Relaxed structures: PdPt3S4

One point defect at a time was put into PdPt3S4: S vacancy; Pd-on-Pt antisite (site 2 of 2). The perfect cell has 24 atoms. Its lattice was held, and the atoms relaxed.

A neutral S vacancy in PdPt3S4 (Fmmm), 24-atom cell, relaxed in r2SCAN (VASP):
23
Lattice="0 -6.9913 0 0 3.4956 6.1285 -10.4858 -3.4956 0" pbc="T T T"
Pt -6.942 -8.741 0.022
Pt -6.942 -5.242 0.022
Pt -0.033 -5.242 0.02
Pt -0.033 -1.749 0.02
S -7.017 -6.991 1.547
S -3.486 -6.991 1.458
S -10.467 -3.496 1.541
S -3.514 -3.496 1.483
S -6.927 -3.496 1.552
S -0.058 -3.496 1.557
Pd -5.241 -6.991 3.04
Pt -5.135 -3.496 3.048
Pt -1.745 0 3.04
Pt -8.79 -6.991 3.086
Pd -8.686 -3.496 3.09
Pd -1.89 -3.496 3.079
S -6.894 -3.496 4.618
S -0.074 -3.496 4.617
S -6.99 0 4.605
S -3.489 0 4.57
S -0.011 0 4.608
Pt -3.499 -1.772 6.095
Pt -3.499 1.772 6.095

A neutral S vacancy in PdPt3S4 (Fmmm), 24-atom cell, relaxed in PBEsol (VASP):
23
Lattice="0 -6.954 0 0 3.477 6.0775 -10.4056 -3.477 0" pbc="T T T"
Pt -6.867 -8.695 0.028
Pt -6.867 -5.213 0.028
Pt -0.042 -5.214 0.02
Pt -0.042 -1.74 0.02
S -3.471 -6.954 1.444
S -6.962 -6.954 1.539
S -10.38 -3.477 1.531
S -3.483 -3.477 1.451
S -0.07 -3.477 1.549
S -6.851 -3.477 1.553
Pd -5.203 -6.954 3.013
Pt -5.067 -3.477 3.048
Pt -1.735 0 3.009
Pt -8.727 -6.954 3.065
Pd -8.61 -3.477 3.068
Pd -1.886 -3.477 3.052
S -3.471 0 4.524
S -6.83 -3.477 4.584
S -0.087 -3.477 4.577
S -6.932 0 4.569
S -0.011 0 4.565
Pt -3.497 -1.772 6.025
Pt -3.497 1.772 6.025

A neutral Pd-on-Pt antisite (site 2 of 2) in PdPt3S4 (Fmmm), 24-atom cell, relaxed in r2SCAN (VASP):
{"group": "F222", "cell": {"a": 6.991, "b": 12.257, "c": 20.972}, "sites": [["Pd", "4b", 0, 0, 0.5], ["Pd", "4d", 0.25, 0.25, 0.75], ["Pd", "8h", 0.25, 0.25, 0.0834], ["Pt", "4a", 0, 0, 0], ["Pt", "4c", 0.25, 0.25, 0.25], ["Pt", "8g", 0, 0, 0.1668], ["Pt", "8g", 0, 0, 0.3329], ["Pt", "8h", 0.25, 0.25, 0.5834], ["S", "16k", 0.249, 0.1251, 0.9997], ["S", "16k", 0.2499, 0.1244, 0.8335], ["S", "16k", 0.2499, 0.1244, 0.167]]}

A neutral Pd-on-Pt antisite (site 2 of 2) in PdPt3S4 (Fmmm), 24-atom cell, relaxed in PBEsol (VASP):
{"group": "F222", "cell": {"a": 6.954, "b": 12.155, "c": 20.811}, "sites": [["Pd", "4a", 0, 0, 0], ["Pd", "4c", 0.25, 0.25, 0.25], ["Pd", "8h", 0.25, 0.25, 0.5834], ["Pt", "4b", 0, 0, 0.5], ["Pt", "4d", 0.25, 0.25, 0.75], ["Pt", "8g", 0, 0, 0.1673], ["Pt", "8g", 0, 0, 0.3332], ["Pt", "8h", 0.25, 0.25, 0.0834], ["S", "16k", 0.2495, 0.125, 0.4999], ["S", "16k", 0.2499, 0.1245, 0.3334], ["S", "16k", 0.25, 0.1245, 0.6669]]}
